Relaxed structures: LaLuO3

In LaLuO3, every Lu atom was replaced by Al or Sc. Each began in the structure of LaLuO3, and the atoms and the lattice relaxed within its symmetry.

LaLuO3 (P-6m2), relaxed in LDA (GPAW):
{"group": "P-6m2", "cell": {"a": 6.015, "c": 3.06}, "sites": [["La", "1b", 0, 0, 0.5], ["Lu", "1f", "2/3", "1/3", 0.5], ["O", "3j", 0.354, 0.177, 0]]}

LaAlO3 (P-6m2), unstable to distortion according to a learned potential, relaxed in PBEsol (VASP):
{"group": "P-6m2", "cell": {"a": 5.767, "c": 2.836}, "sites": [["Al", "1f", "2/3", "1/3", 0.5], ["La", "1b", 0, 0, 0.5], ["O", "3j", 0.3803, 0.1901, 0]]}

LaAlO3 (P-6m2), unstable to distortion according to a learned potential, relaxed in LDA (GPAW):
{"group": "P-6m2", "cell": {"a": 5.734, "c": 2.818}, "sites": [["Al", "1f", "2/3", "1/3", 0.5], ["La", "1b", 0, 0, 0.5], ["O", "3j", 0.3811, 0.1906, 0]]}

LaAlO3 (P-6m2), unstable to distortion according to a learned potential, relaxed in r2SCAN (VASP):
{"group": "P-6m2", "cell": {"a": 5.79, "c": 2.839}, "sites": [["Al", "1f", "2/3", "1/3", 0.5], ["La", "1b", 0, 0, 0.5], ["O", "3j", 0.382, 0.191, 0]]}

LaScO3 (P-6m2), relaxed in LDA (GPAW):
{"group": "P-6m2", "cell": {"a": 5.892, "c": 2.966}, "sites": [["La", "1b", 0, 0, 0.5], ["O", "3j", 0.3649, 0.1824, 0], ["Sc", "1f", "2/3", "1/3", 0.5]]}

LaScO3 (P-6m2), held on the lattice of LaLuO3, relaxed in PBEsol (VASP):
{"group": "P-6m2", "cell": {"a": 6.062, "c": 3.085}, "sites": [["La", "1b", 0, 0, 0.5], ["O", "3j", 0.3615, 0.1808, 0], ["Sc", "1f", "2/3", "1/3", 0.5]]}

LaScO3 (P-6m2), held on the lattice of LaLuO3, relaxed in LDA (GPAW):
{"group": "P-6m2", "cell": {"a": 6.015, "c": 3.06}, "sites": [["La", "1b", 0, 0, 0.5], ["O", "3j", 0.3635, 0.1818, 0], ["Sc", "1f", "2/3", "1/3", 0.5]]}

LaScO3 (P-6m2), held on the lattice of LaLuO3, relaxed in r2SCAN (VASP):
{"group": "P-6m2", "cell": {"a": 6.104, "c": 3.106}, "sites": [["La", "1b", 0, 0, 0.5], ["O", "3j", 0.3617, 0.1809, 0], ["Sc", "1f", "2/3", "1/3", 0.5]]}
